Relaxed structures: Ca2RhIr3Sn4

One point defect at a time was put into Ca2RhIr3Sn4: Sn vacancy (site 1 of 3); Sn vacancy (site 2 of 3); Ir vacancy (4-fold site). The perfect cell has 30 atoms. Its lattice was held, and the atoms relaxed.

Ca2RhIr3Sn4 (P-4m2), relaxed in r2SCAN:
{"group": "P-4m2", "cell": {"a": 4.423, "c": 10.956}, "sites": [["Ca", "2g", 0, 0.5, 0.758], ["Ir", "1b", 0.5, 0.5, 0], ["Ir", "2g", 0, 0.5, 0.3656], ["Rh", "1a", 0, 0, 0], ["Sn", "1c", 0.5, 0.5, 0.5], ["Sn", "1d", 0, 0, 0.5], ["Sn", "2g", 0, 0.5, 0.128]]}

Ca2RhIr3Sn4 (P-4m2), relaxed in PBEsol:
{"group": "P-4m2", "cell": {"a": 4.38, "c": 10.998}, "sites": [["Ca", "2g", 0, 0.5, 0.7588], ["Ir", "1b", 0.5, 0.5, 0], ["Ir", "2g", 0, 0.5, 0.3648], ["Rh", "1a", 0, 0, 0], ["Sn", "1c", 0.5, 0.5, 0.5], ["Sn", "1d", 0, 0, 0.5], ["Sn", "2g", 0, 0.5, 0.1289]]}

A neutral Sn vacancy (site 1 of 3) in Ca2RhIr3Sn4 (P-4m2), 30-atom cell, relaxed in r2SCAN:
{"group": "C222", "cell": {"a": 6.255, "b": 18.764, "c": 10.956}, "sites": [["Ca", "4k", 0.25, 0.25, 0.2473], ["Ca", "8l", 0.2495, 0.4183, 0.7536], ["Ir", "2a", 0, 0, 0], ["Ir", "4g", 0, 0.332, 0], ["Ir", "4k", 0.25, 0.25, 0.6293], ["Ir", "8l", 0.2416, 0.4173, 0.3632], ["Rh", "2b", 0, 0.5, 0], ["Rh", "4g", 0, 0.1682, 0], ["Sn", "2c", 0, 0.5, 0.5], ["Sn", "4h", 0, 0.158, 0.5], ["Sn", "4h", 0, 0.3336, 0.5], ["Sn", "4k", 0.25, 0.25, 0.868], ["Sn", "8l", 0.2495, 0.084, 0.1268]]}

A neutral Sn vacancy (site 1 of 3) in Ca2RhIr3Sn4 (P-4m2), 30-atom cell, relaxed in PBEsol:
{"group": "C222", "cell": {"a": 6.195, "b": 18.584, "c": 10.998}, "sites": [["Ca", "4k", 0.25, 0.25, 0.2481], ["Ca", "8l", 0.2492, 0.4185, 0.7544], ["Ir", "2a", 0, 0, 0], ["Ir", "4g", 0, 0.3316, 0], ["Ir", "4k", 0.25, 0.25, 0.6298], ["Ir", "8l", 0.2424, 0.4178, 0.3621], ["Rh", "2b", 0, 0.5, 0], ["Rh", "4g", 0, 0.1685, 0], ["Sn", "2c", 0, 0.5, 0.5], ["Sn", "4h", 0, 0.1575, 0.5], ["Sn", "4h", 0, 0.3338, 0.5], ["Sn", "4k", 0.25, 0.25, 0.8666], ["Sn", "8l", 0.2496, 0.0842, 0.1275]]}

A neutral Sn vacancy (site 2 of 3) in Ca2RhIr3Sn4 (P-4m2), 30-atom cell, relaxed in r2SCAN:
{"group": "C222", "cell": {"a": 6.255, "b": 18.764, "c": 10.956}, "sites": [["Ca", "4k", 0.25, 0.25, 0.7528], ["Ca", "8l", 0.2493, 0.4182, 0.247], ["Ir", "2b", 0, 0.5, 0], ["Ir", "4g", 0, 0.1681, 0], ["Ir", "4k", 0.25, 0.25, 0.3702], ["Ir", "8l", 0.2418, 0.4172, 0.6366], ["Rh", "2a", 0, 0, 0], ["Rh", "4g", 0, 0.3323, 0], ["Sn", "2c", 0, 0.5, 0.5], ["Sn", "4h", 0, 0.1583, 0.5], ["Sn", "4h", 0, 0.3335, 0.5], ["Sn", "4k", 0.25, 0.25, 0.1316], ["Sn", "8l", 0.249, 0.0838, 0.873]]}

A neutral Sn vacancy (site 2 of 3) in Ca2RhIr3Sn4 (P-4m2), 30-atom cell, relaxed in PBEsol:
{"group": "C222", "cell": {"a": 6.195, "b": 18.584, "c": 10.998}, "sites": [["Ca", "4k", 0.25, 0.25, 0.752], ["Ca", "8l", 0.2489, 0.4184, 0.2463], ["Ir", "2b", 0, 0.5, 0], ["Ir", "4g", 0, 0.1683, 0], ["Ir", "4k", 0.25, 0.25, 0.3698], ["Ir", "8l", 0.2426, 0.4177, 0.6377], ["Rh", "2a", 0, 0, 0], ["Rh", "4g", 0, 0.332, 0], ["Sn", "2c", 0, 0.5, 0.5], ["Sn", "4h", 0, 0.1579, 0.5], ["Sn", "4h", 0, 0.3337, 0.5], ["Sn", "4k", 0.25, 0.25, 0.1329], ["Sn", "8l", 0.2491, 0.084, 0.8723]]}

A neutral Ir vacancy (4-fold site) in Ca2RhIr3Sn4 (P-4m2), 30-atom cell, relaxed in r2SCAN:
{"group": "C222", "cell": {"a": 6.255, "b": 18.764, "c": 10.956}, "sites": [["Ca", "4k", 0.25, 0.25, 0.2409], ["Ca", "8l", 0.2303, 0.415, 0.7599], ["Ir", "4g", 0, 0.3361, 0], ["Ir", "4k", 0.25, 0.25, 0.6314], ["Ir", "8l", 0.2463, 0.0818, 0.3593], ["Rh", "2b", 0, 0.5, 0], ["Rh", "4g", 0, 0.1716, 0], ["Sn", "2c", 0, 0.5, 0.5], ["Sn", "2d", 0, 0, 0.5], ["Sn", "4h", 0, 0.1653, 0.5], ["Sn", "4h", 0, 0.3358, 0.5], ["Sn", "4k", 0.25, 0.25, 0.87], ["Sn", "8l", 0.2289, 0.0791, 0.116]]}

A neutral Ir vacancy (4-fold site) in Ca2RhIr3Sn4 (P-4m2), 30-atom cell, relaxed in PBEsol:
{"group": "C222", "cell": {"a": 6.195, "b": 18.584, "c": 10.998}, "sites": [["Ca", "4k", 0.25, 0.25, 0.2392], ["Ca", "8l", 0.2269, 0.4148, 0.7599], ["Ir", "4g", 0, 0.3367, 0], ["Ir", "4k", 0.25, 0.25, 0.6324], ["Ir", "8l", 0.2463, 0.0818, 0.3583], ["Rh", "2b", 0, 0.5, 0], ["Rh", "4g", 0, 0.1721, 0], ["Sn", "2c", 0, 0.5, 0.5], ["Sn", "2d", 0, 0, 0.5], ["Sn", "4h", 0, 0.1654, 0.5], ["Sn", "4h", 0, 0.3357, 0.5], ["Sn", "4k", 0.25, 0.25, 0.869], ["Sn", "8l", 0.2248, 0.0782, 0.1162]]}
